Relaxed structures from a DFT study of interstitial C in Ga2O3 (C2/m)

They can include metastable forms and reference structures, such as a clean host or a free molecule. Learned potentials proposed many of the starting structures, and made any amorphous part.

A periodic cell (CGa64O96, charge +4), relaxed in r2SCAN:
161
Lattice="0 -12.1589 0 10.8679 0 5.6456 -2.7772 -6.0795 11.2817" pbc="T T T"
Ga 0.617 -12.134 1.406
O -0.274 -7.597 1.428
Ga 0.62 -3.058 1.405
O -0.334 -1.517 1.363
O -0.309 -10.618 1.47
O -0.305 -4.574 1.474
Ga 0.733 -9.105 1.707
Ga 0.736 -6.089 1.702
O 3.562 -10.653 2.202
O 3.535 -7.595 2.242
O 3.554 -4.538 2.194
O 3.339 -1.514 2.313
C 2.216 -1.514 2.874
O 1.561 -12.565 3.158
O 1.56 -2.621 3.156
O 1.214 -9.146 3.488
O 1.206 -6.053 3.484
Ga 4.033 -10.672 3.978
Ga 4.059 -7.599 4.006
Ga 4.031 -4.528 3.967
O 5.081 -12.173 4.241
O -1.024 -10.669 4.226
O -1.02 -4.519 4.234
O 5.093 -3.039 4.221
O 5.026 -9.144 4.274
O -1.05 -7.596 4.296
O 5.026 -6.052 4.271
Ga 7.005 -12.112 4.55
Ga 7.017 -3.078 4.55
Ga 6.944 -9.105 4.608
Ga 0.855 -7.596 4.617
Ga 6.945 -6.087 4.612
Ga 0.778 -10.478 4.796
Ga 0.783 -4.716 4.789
Ga 0.666 -13.674 4.898
Ga 4.474 -1.536 5.016
O 8.852 -12.161 5.307
O 2.673 -10.7 5.284
O 8.846 -9.123 5.318
O 2.72 -7.594 5.327
O 8.847 -6.072 5.321
O 2.669 -4.489 5.273
O 8.859 -3.032 5.308
O 2.65 -13.67 5.382
O 0.605 -12.109 5.976
O 6.78 -10.642 5.989
O 6.783 -7.594 6.007
O 6.784 -4.545 5.992
O 0.608 -3.076 5.982
O 6.692 -1.52 5.974
O 0.667 -9.066 6.077
O 0.668 -6.12 6.079
Ga 8.636 -10.617 6.7
Ga 2.58 -9.084 6.746
Ga 8.675 -7.597 6.707
Ga 2.578 -6.1 6.742
Ga 8.637 -4.577 6.706
Ga 8.622 -1.519 6.663
Ga 2.527 -12.14 6.77
Ga 2.512 -3.033 6.77
O -1.643 -13.674 6.945
O 4.485 -12.241 6.932
O 4.483 -2.917 6.901
O -1.667 -10.606 7.006
O 4.466 -9.126 7.029
O -1.697 -7.59 7.046
O 4.463 -6.048 7.021
O -1.666 -4.582 7.013
Ga 5.457 -10.653 7.297
Ga 5.459 -7.585 7.314
Ga 5.446 -4.514 7.288
Ga -0.743 -15.211 7.358
Ga -0.743 -12.136 7.355
Ga -0.703 -9.09 7.356
Ga -0.697 -6.095 7.363
Ga 5.581 -13.659 7.492
O 8.27 -12.169 7.84
O 8.277 -3.025 7.842
O 2.118 -13.666 7.886
O 2.197 -10.628 7.859
O 8.307 -9.116 7.872
O 2.207 -7.592 7.91
O 8.312 -6.078 7.875
O 2.202 -4.55 7.854
O -0.196 -15.184 9.092
O -0.198 -12.164 9.089
O 5.902 -10.663 9.076
O -0.159 -9.116 9.097
O 5.919 -7.588 9.083
O -0.145 -6.074 9.103
O 5.893 -4.515 9.067
O 6.02 -13.673 9.203
Ga 8.754 -12.15 9.61
Ga 2.693 -10.644 9.631
Ga 8.809 -9.116 9.632
Ga 8.815 -6.073 9.634
Ga 2.689 -4.538 9.629
Ga 8.756 -3.037 9.613
Ga 2.632 -13.669 9.663
Ga 2.685 -7.591 9.681
O 9.829 -13.673 9.809
O 3.673 -15.168 9.867
O 3.675 -12.173 9.877
O 3.656 -6.06 9.948
O 3.658 -9.121 9.951
Ga -0.555 -16.695 10.228
Ga -0.554 -10.653 10.224
Ga 5.579 -9.112 10.228
Ga -0.537 -7.596 10.216
Ga 5.579 -6.067 10.226
Ga 5.562 -15.206 10.305
Ga -0.577 -13.674 10.272
Ga 5.564 -12.138 10.307
O 1.337 -16.682 10.918
O 1.336 -10.664 10.915
O 7.467 -9.124 10.926
O 7.467 -6.058 10.924
O 7.477 -15.203 10.953
O 1.303 -13.672 10.962
O 7.476 -12.144 10.953
O 1.354 -7.596 11.042
O 5.399 -10.631 11.646
O -0.692 -9.096 11.607
O 5.397 -7.592 11.635
O -0.692 -6.087 11.611
O 5.395 -4.553 11.642
O -0.738 -15.214 11.659
O 5.402 -13.673 11.681
O -0.737 -12.139 11.654
Ga 1.224 -9.217 12.242
Ga 1.219 -5.971 12.246
Ga 7.282 -10.627 12.34
Ga 7.272 -7.592 12.317
Ga 7.283 -4.562 12.339
Ga 1.146 -15.174 12.361
Ga 7.282 -13.675 12.358
Ga 1.149 -12.176 12.357
O 3.055 -15.19 12.651
O 3.056 -12.15 12.656
O 3.057 -9.101 12.715
O 3.053 -6.085 12.715
Ga 4.058 -16.703 12.948
Ga 4.051 -13.67 12.971
Ga 4.066 -10.639 12.953
Ga 4.09 -7.591 12.972
O 6.973 -15.202 13.507
O 6.975 -12.148 13.508
O 6.919 -9.109 13.485
O 6.911 -6.078 13.484
O 4.566 -16.684 14.709
O 4.532 -13.675 14.738
O 4.579 -10.669 14.713
O 4.598 -7.594 14.739
Ga 7.399 -9.107 15.244
Ga 7.389 -6.086 15.243
Ga 7.401 -15.203 15.294
Ga 7.399 -12.149 15.295
O 8.398 -16.737 15.596
O 8.4 -13.676 15.565
O 8.399 -10.616 15.601
O 8.409 -7.593 15.582

A periodic cell (CGa32O48, charge +4), relaxed in HSE06:
81
Lattice="7.5168 1.5199 -5.6385 -6.1282 7.5993 -0.0024 4.7396 7.5993 5.6432" pbc="T T T"
O 3.405 6.168 -5.31
Ga 1.372 9.171 -5.013
Ga 5.301 6.062 -4.586
Ga 5.161 3.108 -4.472
O 7.048 3.115 -4.181
O 0.965 7.612 -4.196
Ga 8.174 4.547 -3.959
Ga 2.08 6.169 -3.986
O 5.077 7.633 -3.489
O 4.857 1.513 -3.388
O 4.848 4.63 -3.385
C 3.535 9.635 -3.378
O 4.662 10.296 -3.228
O 2.779 9.36 -2.437
O 2.561 3.068 -2.206
O 2.511 6.133 -2.199
O 2.555 12.156 -2.192
O 8.773 7.604 -2.138
Ga 5.471 4.572 -1.674
Ga -0.632 6.027 -1.667
Ga 5.465 7.578 -1.687
Ga -0.67 9.103 -1.667
Ga 5.403 13.68 -1.605
O 6.443 9.103 -1.358
O 0.293 10.627 -1.362
Ga 5.471 10.618 -1.45
O 6.417 12.145 -1.412
O 0.302 4.492 -1.334
O 6.45 6.078 -1.34
O 0.304 7.586 -1.34
Ga 2.256 1.61 -1.106
Ga 2.198 4.589 -1.087
Ga 8.358 6.078 -1.023
Ga 8.331 9.104 -1.007
Ga 2.166 10.744 -0.954
Ga 2.165 7.487 -0.905
O 4.108 4.566 -0.38
O -2.054 6.085 -0.421
O 4.082 7.623 -0.423
O -2.041 9.037 -0.268
O 10.362 9.125 -0.296
O 4.076 10.649 -0.28
O 4.07 13.641 -0.31
O 2.037 9.126 0.246
O 2.072 2.962 0.405
O 2.062 6.011 0.379
O 8.162 7.617 0.398
O 8.136 10.629 0.357
O 2.017 12.14 0.402
Ga -1.882 7.451 0.884
Ga -2.18 10.75 0.935
Ga 3.965 6.063 1.008
O -4.229 7.786 1.033
Ga 3.959 9.135 1.008
Ga 3.921 12.14 1.137
Ga 3.821 15.125 1.143
O -0.286 4.566 1.391
O 5.831 6.096 1.441
O -0.141 7.579 1.416
O 5.841 9.12 1.444
O -0.343 10.553 1.393
O 5.843 12.211 1.39
Ga 0.625 12.121 1.622
Ga 0.781 6.013 1.742
Ga 6.839 7.61 1.714
Ga 0.801 9.125 1.678
Ga 6.79 10.678 1.668
O 3.505 7.599 2.082
O 3.636 4.555 2.225
O 3.619 10.569 2.274
O 3.491 13.627 2.271
O 1.133 12.062 3.374
O 1.234 9.077 3.456
O 1.086 15.189 3.561
Ga 3.922 7.57 3.793
Ga 4.028 10.572 4.064
Ga 0.845 13.523 4.448
O -1.128 13.756 4.41
O 5.02 8.967 4.494
Ga 0.821 10.592 4.58
O 2.658 10.669 5.317

A periodic cell (CGa32O48, charge +3, net moment 1 μB), relaxed in HSE06:
81
Lattice="7.5168 1.5199 -5.6385 -6.1282 7.5993 -0.0024 4.7396 7.5993 5.6432" pbc="T T T"
O 3.423 6.113 -5.284
Ga 1.659 9.124 -4.969
Ga 5.307 6.032 -4.589
Ga 5.219 3.049 -4.525
O 7.117 3.036 -4.236
O 1.039 7.61 -4.218
Ga 2.106 6.128 -3.966
Ga 8.201 4.496 -3.945
O 5.011 7.607 -3.484
O 4.9 1.504 -3.396
O 4.89 4.568 -3.405
O 4.736 10.49 -3.156
C 3.512 10.142 -3.111
O 2.937 9.378 -2.377
O 2.554 2.996 -2.168
O 2.511 6.085 -2.171
O 8.733 7.604 -2.171
O 2.504 12.139 -2.141
Ga 5.448 4.577 -1.674
Ga -0.612 6.033 -1.67
Ga 5.411 7.586 -1.692
Ga -0.678 9.101 -1.662
Ga 5.403 13.688 -1.615
O 6.419 6.092 -1.353
O 0.333 7.596 -1.365
O 0.279 10.633 -1.359
O 6.434 12.175 -1.368
O 0.307 4.49 -1.34
O 6.437 9.08 -1.348
Ga 5.549 10.631 -1.303
Ga 2.249 1.472 -1.081
Ga 2.189 4.518 -1.056
Ga 8.336 6.109 -1.016
Ga 8.344 9.107 -1.01
Ga 2.154 7.444 -0.871
Ga 2.089 10.782 -0.828
O 4.092 4.569 -0.377
O -1.997 6.026 -0.423
O 4.045 7.623 -0.405
O -1.996 9.072 -0.266
O 10.283 9.108 -0.31
O 4.052 10.659 -0.261
O 4.068 13.64 -0.321
O -4.062 7.582 0.272
O 1.998 9.127 0.277
O 2.073 2.98 0.407
O 2.022 6.006 0.41
O 8.169 7.601 0.369
O 8.133 10.618 0.369
O 1.995 12.181 0.458
Ga -2.077 7.427 0.86
Ga -2.177 10.735 0.929
Ga 3.926 6.056 1.043
Ga 3.926 9.137 1.044
Ga 3.936 12.158 1.147
Ga 3.867 15.16 1.112
O -0.295 4.507 1.409
O 5.795 6.095 1.396
O -0.271 7.572 1.399
O 5.82 9.129 1.385
O -0.342 10.585 1.407
O 5.859 12.175 1.401
Ga 6.813 7.605 1.644
Ga 0.683 6.018 1.725
Ga 0.71 9.096 1.684
Ga 6.82 10.645 1.71
Ga 0.606 12.151 1.697
O 3.485 7.602 2.108
O 3.62 4.538 2.226
O 3.587 10.598 2.267
O 3.567 13.658 2.251
O 1.113 12.133 3.436
O 1.175 15.175 3.402
O 1.178 9.096 3.453
Ga 3.899 7.578 3.835
Ga 4.036 10.575 4.047
O 4.992 8.994 4.395
O -1.156 13.745 4.356
Ga 0.843 13.645 4.525
Ga 0.833 10.635 4.607
O 2.673 10.631 5.31

A periodic cell (CGa32O48, charge +2), relaxed in HSE06:
81
Lattice="7.5168 1.5199 -5.6385 -6.1282 7.5993 -0.0024 4.7396 7.5993 5.6432" pbc="T T T"
O 3.418 6.081 -5.31
Ga 5.261 3.038 -4.59
Ga 5.294 6.025 -4.619
Ga 2.048 9.203 -4.417
O 7.157 3.103 -4.324
O 1.121 7.661 -4.26
Ga 2.122 6.136 -3.976
Ga 8.214 4.564 -3.938
O 4.946 7.58 -3.485
O 4.964 1.525 -3.416
O 4.914 4.549 -3.434
O 4.478 10.252 -3.093
C 3.344 9.629 -2.99
O 2.574 3.023 -2.195
O 2.528 6.125 -2.179
O 8.691 7.602 -2.204
O 2.516 12.133 -2.141
O 2.982 9.222 -1.866
Ga 5.461 4.562 -1.703
Ga -0.599 6.07 -1.677
Ga 5.389 7.561 -1.68
Ga -0.675 9.117 -1.664
O 6.42 6.08 -1.381
O 6.4 9.068 -1.359
O 0.315 10.632 -1.361
Ga 5.428 10.585 -1.38
O 6.375 12.113 -1.426
O 0.327 4.529 -1.342
O 0.348 7.627 -1.349
Ga 2.227 1.469 -1.162
Ga 2.205 4.554 -1.084
Ga 8.336 6.113 -1.031
Ga 8.329 9.106 -1.039
Ga 2.188 7.508 -0.875
Ga 2.129 10.782 -0.783
O 4.086 4.581 -0.424
O -1.987 6.01 -0.444
O 4.076 7.568 -0.321
O -2.003 9.101 -0.296
O 10.216 9.116 -0.344
O 4.08 13.677 -0.343
O 4.064 10.723 -0.171
O -4.014 7.536 0.09
O 8.17 7.603 0.338
O 2.067 2.974 0.409
O 2.014 6.048 0.408
O 1.997 9.139 0.4
O 8.133 10.626 0.358
O 1.992 12.216 0.459
Ga -2.152 7.429 0.832
Ga -2.193 10.767 0.855
Ga 3.928 15.219 1.047
Ga 3.908 6.106 1.087
Ga 3.903 9.158 1.15
Ga 3.955 12.196 1.152
O -0.312 4.54 1.39
O 5.793 6.087 1.364
O -0.349 7.591 1.401
O 5.816 9.149 1.371
O -0.378 10.601 1.387
O 5.875 12.2 1.409
Ga 6.8 7.61 1.581
Ga 0.653 6.06 1.694
Ga 0.65 9.105 1.7
Ga 6.825 10.658 1.683
Ga 0.597 12.153 1.682
O 3.578 4.527 2.178
O 3.527 7.616 2.216
O 3.638 13.721 2.224
O 3.57 10.664 2.295
O 1.21 15.177 3.313
O 1.113 12.107 3.416
O 1.124 9.103 3.451
Ga 4.008 7.577 3.969
Ga -2.129 12.133 3.97
Ga 4.05 10.613 4.053
O -1.126 13.654 4.232
O 5.039 9.074 4.285
Ga 0.814 13.647 4.457
Ga 0.788 10.623 4.605
O 2.668 10.629 5.288

A periodic cell (CGa32O48, charge +1, net moment 1 μB), relaxed in HSE06:
81
Lattice="7.5168 1.5199 -5.6385 -6.1282 7.5993 -0.0024 4.7396 7.5993 5.6432" pbc="T T T"
O 3.435 6.045 -5.288
Ga 5.335 2.997 -4.595
Ga 5.329 6.027 -4.602
O 7.23 3.007 -4.277
O 1.122 7.548 -4.278
Ga 8.193 4.529 -3.99
Ga 2.101 9.087 -4.016
Ga 2.159 6.065 -3.921
O 4.975 7.536 -3.46
O 4.987 1.497 -3.436
O 4.977 4.523 -3.433
O 2.557 3.034 -2.202
O 2.609 6.063 -2.167
O 8.571 7.576 -2.192
O 2.527 9.132 -2.231
O 2.57 12.18 -2.22
Ga 5.397 4.535 -1.651
Ga 5.491 7.591 -1.719
Ga -0.662 9.102 -1.68
Ga 5.43 10.599 -1.683
Ga -0.673 6.053 -1.64
O 0.318 4.534 -1.374
O 0.305 7.581 -1.394
O 6.438 9.105 -1.372
O 0.285 10.636 -1.358
O 6.386 6.045 -1.339
O 6.546 12.011 -1.269
Ga 2.189 1.48 -1.087
Ga 2.191 7.628 -1.08
Ga 2.207 10.646 -1.056
Ga 5.648 13.554 -1.102
Ga 2.204 4.541 -1.023
Ga 8.295 6.07 -1.022
Ga 8.341 9.096 -1.031
O -2.023 6.04 -0.365
O 4.114 7.674 -0.449
O -2.031 9.069 -0.407
O 10.241 9.051 -0.375
O 4.097 10.669 -0.371
O 4.093 4.558 -0.275
O 4.066 13.662 -0.236
O 2.036 6.118 0.324
O -4.077 7.564 0.329
O 2.05 9.134 0.341
O 2.04 3.009 0.36
O 8.153 7.569 0.374
O 8.221 10.592 0.373
O 2.014 12.151 0.36
Ga 3.981 6.27 0.821
Ga -2.194 7.509 1.023
Ga 3.949 9.191 1.027
Ga -2.174 10.436 0.955
Ga 3.892 12.167 1.115
Ga 3.91 15.179 1.093
O -0.28 7.591 1.338
O -0.276 4.543 1.352
O 5.792 6.065 1.395
O 5.858 9.143 1.359
O -0.306 10.606 1.403
O 5.854 12.181 1.367
Ga 0.695 6.077 1.644
Ga 6.859 10.653 1.649
Ga 6.804 7.597 1.653
Ga 0.729 9.095 1.659
Ga 0.676 12.143 1.657
O 3.642 7.665 2.136
O -2.539 8.981 2.185
O 3.584 10.654 2.221
O 3.553 13.671 2.258
O 3.185 5.214 2.384
C -2.659 11.681 2.592
O 1.229 9.067 3.42
O 1.161 12.124 3.425
O 1.156 15.17 3.414
Ga 4.033 7.537 3.93
Ga 4.087 10.602 3.983
O 5.031 9.061 4.255
O -1.066 13.627 4.27
Ga 0.92 10.578 4.575
Ga 0.852 13.654 4.575
O 2.745 10.612 5.283

A periodic cell (CGa32O48), relaxed in HSE06:
81
Lattice="7.5168 1.5199 -5.6385 -6.1282 7.5993 -0.0024 4.7396 7.5993 5.6432" pbc="T T T"
O 3.458 6.043 -5.275
Ga 5.346 2.993 -4.592
Ga 5.337 6.036 -4.6
O 7.234 3.011 -4.273
O 1.116 7.564 -4.244
Ga 8.199 4.535 -3.992
Ga 2.139 6.064 -3.958
Ga 2.102 9.094 -4.008
O 4.984 7.54 -3.455
O 4.989 1.497 -3.428
O 4.993 4.526 -3.438
O 2.563 3.023 -2.21
O 2.592 6.07 -2.2
O 8.573 7.576 -2.187
O 2.526 9.133 -2.225
O 2.564 12.171 -2.22
Ga 5.403 4.542 -1.655
Ga 5.495 7.583 -1.712
Ga -0.688 9.11 -1.661
Ga 5.451 10.59 -1.667
Ga -0.678 6.05 -1.638
O 0.304 4.524 -1.382
O 0.284 7.589 -1.39
O 6.447 9.089 -1.358
O 0.281 10.636 -1.363
O 6.403 6.043 -1.342
Ga 5.562 13.491 -1.275
O 6.56 11.967 -1.158
Ga 2.178 1.485 -1.07
Ga 2.199 4.544 -1.05
Ga 2.179 7.622 -1.092
Ga 2.201 10.646 -1.054
Ga 8.319 6.066 -1.02
Ga 8.348 9.092 -1.022
O 4.109 7.666 -0.456
O -2.026 6.047 -0.362
O 10.247 9.044 -0.376
O -2.041 9.092 -0.374
O 4.096 10.665 -0.371
O 4.075 4.586 -0.334
O 4.067 13.662 -0.218
O 1.994 2.997 0.318
O 1.994 6.135 0.276
O -4.076 7.561 0.344
O 2.051 9.134 0.331
O 8.159 7.573 0.381
O 8.242 10.577 0.389
O 2.019 12.149 0.363
Ga 3.952 6.254 0.825
Ga -2.184 7.526 1.031
Ga 3.955 9.198 1.014
Ga -2.209 10.49 1.02
Ga 3.9 12.174 1.116
Ga 3.926 15.178 1.089
O -0.271 4.549 1.358
O 5.801 6.07 1.388
O -0.271 7.59 1.355
O 5.865 9.143 1.354
O -0.273 10.597 1.401
O 5.843 12.166 1.421
Ga 0.717 6.076 1.646
Ga 6.866 10.649 1.644
Ga 6.808 7.596 1.66
Ga 0.745 9.094 1.664
Ga 0.676 12.144 1.658
O 3.639 7.706 2.124
O -2.549 8.964 2.217
O 3.573 10.656 2.216
O 3.247 5.322 2.333
O 3.542 13.674 2.263
C -2.568 11.725 2.531
O 1.238 9.062 3.428
O 1.153 12.125 3.432
O 1.151 15.168 3.427
Ga 4.03 7.487 3.906
Ga 4.086 10.581 3.974
O 5.02 9.035 4.243
O -1.08 13.595 4.319
Ga 0.916 10.578 4.582
Ga 0.826 13.649 4.589
O 2.748 10.608 5.281

A periodic cell (CGa32O48, charge +4), relaxed in DD-RSH-CAM:
81
Lattice="7.5168 1.5199 -5.6385 -6.1282 7.5993 -0.0024 4.7396 7.5993 5.6432" pbc="T T T"
O 3.412 6.167 -5.301
Ga 1.369 9.181 -4.998
Ga 5.305 6.059 -4.591
O 3.276 9.312 -4.572
Ga 5.166 3.11 -4.478
O 7.05 3.131 -4.199
O 0.973 7.605 -4.227
Ga 8.174 4.553 -3.957
Ga 2.078 6.166 -3.985
O 5.102 7.624 -3.492
O 4.902 1.515 -3.394
O 4.88 4.628 -3.391
C 3.532 9.64 -3.361
O 4.662 10.269 -3.214
O 2.777 9.384 -2.424
O 2.524 3.071 -2.204
O 2.473 6.131 -2.192
O 2.52 12.158 -2.186
O 8.729 7.606 -2.136
Ga 5.475 4.573 -1.675
Ga -0.631 6.032 -1.666
Ga 5.466 7.576 -1.686
Ga -0.664 9.104 -1.665
Ga 5.409 13.673 -1.609
O 0.289 10.628 -1.358
Ga 5.466 10.609 -1.445
O 6.406 12.135 -1.406
O 0.294 4.498 -1.326
O 6.444 6.078 -1.339
O 0.302 7.588 -1.339
O 6.433 9.099 -1.35
Ga 2.255 1.615 -1.106
Ga 2.188 4.592 -1.085
Ga 8.352 6.079 -1.019
Ga 8.321 9.102 -1.004
Ga 2.161 7.483 -0.89
Ga 2.163 10.746 -0.944
O 4.1 4.57 -0.394
O -2.061 6.095 -0.43
O 4.074 7.617 -0.432
O -2.049 9.034 -0.275
O 10.377 9.126 -0.304
O 4.071 10.646 -0.279
O 4.064 13.64 -0.327
O 2.042 9.123 0.262
O 2.079 2.966 0.414
O 2.067 6.017 0.392
O 8.173 7.619 0.409
O 8.145 10.625 0.366
O 2.022 12.134 0.413
Ga -1.892 7.448 0.886
Ga -2.175 10.766 0.917
Ga 3.972 6.069 1.005
Ga 3.965 9.135 1.009
Ga 3.931 12.138 1.13
Ga 3.83 15.122 1.135
O -0.281 4.567 1.386
O 5.843 6.093 1.423
O -0.148 7.581 1.404
O 5.851 9.119 1.431
O -0.343 10.556 1.382
O 5.852 12.208 1.384
Ga 0.625 12.12 1.622
Ga 0.769 6.019 1.739
Ga 6.835 7.608 1.711
Ga 0.786 9.124 1.676
Ga 6.789 10.676 1.665
O 3.554 7.601 2.087
O 3.668 4.561 2.216
O 3.655 10.569 2.274
O 3.534 13.626 2.262
O 1.096 12.056 3.379
O 1.192 9.074 3.457
O 1.058 15.188 3.562
Ga 3.951 7.565 3.801
Ga 4.033 10.576 4.068
O -1.123 13.742 4.399
O 5.024 8.969 4.5
Ga 0.841 13.515 4.45
Ga 0.813 10.585 4.58
O 2.65 10.671 5.303

A periodic cell (CGa32O48, charge +3, net moment 1 μB), relaxed in DD-RSH-CAM:
81
Lattice="7.5168 1.5199 -5.6385 -6.1282 7.5993 -0.0024 4.7396 7.5993 5.6432" pbc="T T T"
O 3.431 6.106 -5.27
Ga 1.695 9.125 -4.932
Ga 5.309 6.024 -4.596
Ga 5.229 3.042 -4.541
O 7.132 3.039 -4.253
O 1.052 7.605 -4.24
Ga 2.104 6.118 -3.962
Ga 8.198 4.504 -3.939
O 5.038 7.605 -3.495
O 4.946 1.502 -3.407
O 4.931 4.558 -3.415
C 3.52 10.149 -3.072
O 4.73 10.482 -3.118
O 2.915 9.396 -2.355
O 2.52 2.993 -2.162
O 2.473 6.079 -2.164
O 8.689 7.605 -2.17
O 2.462 12.145 -2.13
Ga 5.452 4.577 -1.678
Ga -0.609 6.035 -1.675
Ga 5.409 7.588 -1.698
Ga -0.672 9.101 -1.664
Ga 5.409 13.686 -1.62
O 6.407 6.095 -1.356
O 0.331 7.598 -1.362
O 0.274 10.633 -1.352
O 6.425 12.173 -1.357
O 0.302 4.492 -1.334
O 6.428 9.078 -1.34
Ga 5.552 10.629 -1.284
Ga 2.246 1.466 -1.086
Ga 2.181 4.515 -1.052
Ga 8.326 6.113 -1.015
Ga 8.339 9.105 -1.009
Ga 2.15 7.44 -0.859
Ga 2.082 10.783 -0.815
O 4.084 4.569 -0.393
O -2.001 6.026 -0.444
O 4.037 7.621 -0.416
O -2.001 9.071 -0.279
O 10.264 9.108 -0.329
O 4.049 10.662 -0.256
O 4.063 13.644 -0.34
O -4.05 7.568 0.256
O 2 9.129 0.297
O 2.078 2.983 0.423
O 2.026 6.015 0.425
O 8.173 7.597 0.376
O 8.138 10.615 0.379
O 1.999 12.174 0.473
Ga -2.075 7.418 0.839
Ga -2.171 10.75 0.911
Ga 3.93 6.064 1.04
Ga 3.926 9.141 1.05
Ga 3.941 12.158 1.142
Ga 3.876 15.161 1.096
O -0.292 4.51 1.401
O 5.802 6.092 1.379
O -0.274 7.574 1.39
O 5.827 9.13 1.375
O -0.344 10.587 1.402
O 5.866 12.168 1.401
Ga 6.808 7.603 1.634
Ga 0.673 6.022 1.724
Ga 0.696 9.097 1.687
Ga 6.822 10.641 1.711
Ga 0.603 12.152 1.698
O 3.529 7.606 2.113
O 3.654 4.544 2.215
O 3.615 13.66 2.238
O 3.621 10.601 2.269
O 1.074 12.134 3.443
O 1.145 15.175 3.395
O 1.132 9.099 3.458
Ga 3.913 7.578 3.848
Ga 4.045 10.576 4.049
O -1.158 13.74 4.35
O 4.994 8.995 4.399
Ga 0.834 13.646 4.526
Ga 0.826 10.636 4.614
O 2.67 10.628 5.297

A periodic cell (CGa32O48, charge +2), relaxed in DD-RSH-CAM:
81
Lattice="7.5168 1.5199 -5.6385 -6.1282 7.5993 -0.0024 4.7396 7.5993 5.6432" pbc="T T T"
O 3.425 6.075 -5.297
Ga 5.275 3.037 -4.6
Ga 5.302 6.017 -4.625
Ga 2.054 9.195 -4.419
O 7.174 3.097 -4.332
O 1.127 7.654 -4.281
Ga 2.115 6.132 -3.976
Ga 8.212 4.563 -3.936
O 4.985 7.571 -3.494
O 5.004 1.525 -3.424
O 4.96 4.542 -3.441
O 4.458 10.212 -3.061
C 3.33 9.607 -2.969
O 2.536 3.021 -2.189
O 2.489 6.124 -2.175
O 8.65 7.606 -2.2
O 2.483 12.136 -2.135
O 2.926 9.239 -1.851
Ga 5.469 4.563 -1.706
Ga -0.597 6.072 -1.682
Ga 5.4 7.561 -1.685
Ga -0.669 9.118 -1.667
O 6.417 6.079 -1.377
O 6.39 9.071 -1.352
Ga 5.421 10.583 -1.373
O 6.361 12.11 -1.418
O 0.321 4.535 -1.336
O 0.343 7.628 -1.344
O 0.308 10.634 -1.348
Ga 2.223 1.466 -1.156
Ga 2.196 4.554 -1.084
Ga 8.332 6.116 -1.027
Ga 8.321 9.107 -1.033
Ga 2.184 7.509 -0.866
Ga 2.124 10.782 -0.773
O -1.992 6.014 -0.458
O 4.08 4.579 -0.444
O 10.211 9.117 -0.357
O 4.075 13.679 -0.362
O 4.072 7.564 -0.341
O -2.007 9.103 -0.309
O 4.058 10.722 -0.171
O -4.006 7.536 0.096
O 8.175 7.605 0.346
O 2.077 2.984 0.426
O 2.022 6.058 0.419
O 2.005 9.14 0.424
O 8.142 10.627 0.369
O 1.996 12.209 0.471
Ga -2.147 7.423 0.823
Ga -2.183 10.781 0.837
Ga 3.934 15.218 1.038
Ga 3.92 6.118 1.076
Ga 3.962 12.195 1.144
Ga 3.909 9.167 1.151
O -0.302 4.541 1.383
O 5.803 6.088 1.352
O -0.347 7.592 1.395
O 5.824 9.15 1.366
O -0.374 10.603 1.383
O 5.881 12.196 1.404
Ga 6.798 7.611 1.58
Ga 0.651 6.06 1.692
Ga 0.643 9.105 1.703
Ga 6.824 10.657 1.682
Ga 0.595 12.154 1.683
O 3.62 4.541 2.165
O 3.569 7.622 2.21
O 3.677 13.721 2.214
O 3.608 10.668 2.296
O 1.175 15.177 3.318
O 1.07 12.108 3.424
O 1.086 9.104 3.459
Ga 4.012 7.579 3.968
Ga -2.122 12.135 3.963
Ga 4.058 10.616 4.057
O -1.132 13.657 4.234
O 5.036 9.075 4.292
Ga 0.806 13.648 4.463
Ga 0.781 10.621 4.612
O 2.667 10.63 5.277

A periodic cell (CGa32O48, charge +1, net moment 1 μB), relaxed in DD-RSH-CAM:
81
Lattice="7.5168 1.5199 -5.6385 -6.1282 7.5993 -0.0024 4.7396 7.5993 5.6432" pbc="T T T"
O 3.442 6.047 -5.274
Ga 5.339 2.998 -4.602
Ga 5.338 6.027 -4.606
O 7.237 3.008 -4.289
O 1.125 7.546 -4.285
Ga 8.193 4.527 -3.989
Ga 2.093 9.087 -4.016
Ga 2.153 6.065 -3.92
O 5.019 7.534 -3.461
O 5.025 1.496 -3.443
O 5.017 4.522 -3.436
O 2.52 3.031 -2.201
O 2.568 6.064 -2.165
O 8.561 7.57 -2.188
O 2.49 9.128 -2.227
O 2.525 12.173 -2.211
Ga 5.411 4.537 -1.652
Ga 5.494 7.593 -1.714
Ga -0.659 9.1 -1.683
Ga 5.44 10.603 -1.681
Ga -0.67 6.053 -1.635
O 0.31 4.534 -1.361
O 0.298 7.582 -1.381
O 6.435 9.105 -1.366
O 6.384 6.049 -1.334
O 0.278 10.632 -1.349
O 6.533 12.027 -1.257
Ga 2.179 1.477 -1.086
Ga 2.182 7.626 -1.072
Ga 5.639 13.567 -1.089
Ga 2.198 4.541 -1.02
Ga 8.291 6.067 -1.015
Ga 8.339 9.093 -1.031
Ga 2.201 10.643 -1.048
O 4.106 7.665 -0.454
O -2.03 6.042 -0.372
O -2.038 9.067 -0.419
O 10.235 9.052 -0.388
O 4.093 10.663 -0.381
O 4.089 4.558 -0.294
O 4.063 13.659 -0.23
O 2.042 6.118 0.33
O -4.07 7.564 0.342
O 2.048 3.004 0.364
O 8.158 7.569 0.381
O 2.054 9.133 0.351
O 8.225 10.592 0.38
O 2.018 12.148 0.373
Ga 3.984 6.272 0.814
Ga -2.169 10.424 0.932
Ga -2.186 7.503 1.021
Ga 3.954 9.194 1.024
Ga 3.896 12.167 1.112
Ga 3.912 15.178 1.088
O -0.266 4.541 1.344
O -0.272 7.584 1.333
O 5.864 9.143 1.347
O 5.799 6.066 1.377
O -0.307 10.607 1.391
O 5.86 12.183 1.361
Ga 0.698 6.073 1.647
Ga 6.853 10.652 1.645
Ga 6.8 7.597 1.65
Ga 0.719 9.094 1.656
Ga 0.669 12.143 1.657
O 3.679 7.67 2.131
O -2.493 8.982 2.177
O 3.622 10.657 2.217
O 3.589 13.67 2.259
O 3.227 5.223 2.37
C -2.649 11.691 2.577
O 1.185 9.072 3.423
O 1.122 12.125 3.431
O 1.116 15.167 3.417
Ga 4.04 7.542 3.929
Ga 4.087 10.605 3.986
O 5.024 9.066 4.262
O -1.071 13.633 4.293
Ga 0.905 10.579 4.583
Ga 0.847 13.655 4.583
O 2.733 10.614 5.273
